Relaxed structures: HfTi4N5

In HfTi4N5, one N atom in 15 (next to 2 Hf and 4 Ti) was replaced by C, O or P. All runs used one cell of 30 atoms, in which the atoms and the lattice relaxed.

HfTi4N5 (C2/m), relaxed in PBE (VASP):
{"group": "C2/m", "cell": {"a": 10.122, "b": 3.058, "c": 7.476, "beta": 119.38}, "sites": [["Hf", "2b", 0, 0.5, 0], ["N", "2d", 0, 0.5, 0.5], ["N", "4i", 0.1038, 0, 0.898], ["N", "4i", 0.2013, 0.5, 0.3044], ["Ti", "4i", 0.1019, 0, 0.409], ["Ti", "4i", 0.1919, 0.5, 0.7881]]}

C substituting for N (next to 2 Hf and 4 Ti) in HfTi4N5 (C2/m), 1 in 15, relaxed in PBE (VASP):
30
Lattice="5.0671 -4.5949 -0.0011 5.0671 4.5949 -0.0011 -3.6866 0 6.5217" pbc="T T T"
N 3.633 -1.532 0.673
N 8.707 -0.002 0.674
N 3.64 1.534 0.675
Ti 7.389 -1.532 1.329
Ti 2.336 0 1.377
Ti 7.403 1.532 1.376
N 0.919 -1.532 1.981
N 5.982 0.007 1.993
N 0.915 1.525 1.994
Ti 4.589 -1.532 2.667
Ti -0.477 -0.018 2.674
Ti 4.59 1.55 2.672
N 3.231 -3.067 3.254
N 3.231 0.004 3.254
N 3.218 3.063 3.255
Ti 6.939 -0.001 3.848
Ti 1.872 1.532 3.849
Ti 1.874 -1.532 3.883
N 5.536 -1.532 4.527
N 0.459 -0.001 4.529
N 5.527 1.532 4.528
Ti -0.957 -1.532 5.153
Ti 4.098 -0.01 5.152
Ti -0.969 1.542 5.153
C 2.821 -1.532 5.847
N -2.261 -0.009 5.857
N 2.806 1.541 5.856
Hf 1.38 -3.061 6.517
Hf 1.38 -0.002 6.517
Hf 1.372 3.063 6.514

O substituting for N (next to 2 Hf and 4 Ti) in HfTi4N5 (C2/m), 1 in 15, relaxed in PBE (VASP):
30
Lattice="5.0654 -4.5898 0.0114 5.0654 4.5898 0.0114 -3.6693 0 6.5178" pbc="T T T"
Hf 5.041 -3.084 0.039
Hf 5.041 0.024 0.039
Hf 5.068 3.06 0.014
N 3.649 -1.53 0.667
N 8.695 -0.008 0.678
N 3.63 1.538 0.667
Ti 2.354 -0.001 1.382
Ti 7.419 1.531 1.393
Ti 7.429 -1.53 1.48
N 0.917 -1.53 1.982
N 5.996 -0.008 1.991
N 0.931 1.538 1.98
Ti 4.598 -1.53 2.683
Ti -0.454 0.031 2.66
Ti 4.611 1.498 2.671
N 3.213 -3.046 3.28
N 3.213 -0.013 3.28
N 3.248 3.06 3.277
Ti 1.781 -1.53 3.808
Ti 6.912 0.001 3.88
Ti 1.846 1.528 3.869
N 0.485 -0.015 4.548
N 5.518 -1.53 4.568
N 5.55 1.545 4.559
Ti -0.956 -1.53 5.134
Ti 4.185 0.085 5.108
Ti -0.88 1.445 5.096
O 2.813 -1.53 5.876
N -2.246 0.013 5.856
N 2.819 1.516 5.867

P substituting for N (next to 2 Hf and 4 Ti) in HfTi4N5 (C2/m), 1 in 15, relaxed in PBE (VASP):
30
Lattice="5.1116 -4.6548 0.0026 5.1116 4.6548 0.0026 -3.7143 0 6.6191" pbc="T T T"
Hf 5.039 -3.159 0.061
Hf 5.039 0.056 0.061
N 3.657 -1.552 0.696
N 8.775 -0.006 0.73
N 3.663 1.558 0.727
Ti 2.362 0.005 1.436
Ti 7.474 1.546 1.439
Ti 7.468 -1.552 1.567
N 0.919 -1.552 1.968
N 6.02 0.017 2.037
N 0.908 1.534 2.034
Ti 4.671 -1.552 2.711
Ti -0.445 -0.02 2.693
Ti 4.667 1.571 2.695
N 3.257 -3.121 3.279
N 3.257 0.018 3.279
N 3.279 3.103 3.363
Ti 1.758 -1.552 3.88
Ti 6.979 -0.004 3.915
Ti 1.868 1.556 3.912
N 5.596 -1.552 4.584
N 0.511 -0.04 4.597
N 5.623 1.592 4.6
Ti 4.199 0.216 5.083
Ti -0.913 1.335 5.081
Ti -0.984 -1.552 5.213
P 2.986 -1.552 5.935
N -2.307 -0.025 5.939
N 2.805 1.576 5.942
Hf 1.356 3.103 6.598
